Relaxed structures: TiIrO4

Films of TiIrO4 with (010) faces were cut to different thicknesses. Each has the bulk's composition, and bare surfaces. Indices refer to the conventional cell of the ordered crystal (Cmmm). On the tetragonal axes of the simpler crystal in which Ti and Ir aren't told apart, (010) is of the type {110}. The in-plane lattice was held at the bulk's, and all atoms relaxed.

The (010) surface of TiIrO4 (Cmmm), 9.7 Å film, relaxed in PBEsol (VASP):
18
Lattice="3.0652 0 0 0 6.4157 0 0 0 21.9631" pbc="T T F"
O 0 0 6.5
O 1.533 2.005 7.633
O 1.533 4.411 7.633
Ir 1.533 0 7.679
Ti 0 3.208 7.895
O 0 0 8.966
O 0 3.208 9.711
Ti 0 0 10.982
O 1.533 1.223 10.982
Ir 1.533 3.208 10.982
O 1.533 5.193 10.982
O 0 3.208 12.252
O 0 0 12.997
Ti 0 3.208 14.068
Ir 1.533 0 14.284
O 1.533 2.005 14.33
O 1.533 4.411 14.33
O 0 0 15.463

The (010) surface of TiIrO4 (Cmmm), 12.9 Å film, relaxed in PBEsol (VASP):
24
Lattice="3.0652 0 0 0 6.4157 0 0 0 25.1901" pbc="T T F"
O 0 0 6.468
Ir 1.533 0 7.643
O 1.533 2.007 7.635
O 1.533 4.409 7.635
Ti 0 3.208 7.929
O 0 0 8.93
O 0 3.208 9.739
Ti 0 0 10.914
O 1.533 1.232 10.955
Ir 1.533 3.208 11.045
O 1.533 5.184 10.955
O 0 3.208 12.288
O 0 0 12.903
Ir 1.533 0 14.145
O 1.533 1.976 14.235
O 1.533 4.439 14.235
Ti 0 3.208 14.276
O 0 0 15.451
O 0 3.208 16.26
Ti 0 0 17.261
Ir 1.533 3.208 17.547
O 1.533 1.201 17.555
O 1.533 5.215 17.555
O 0 3.208 18.722
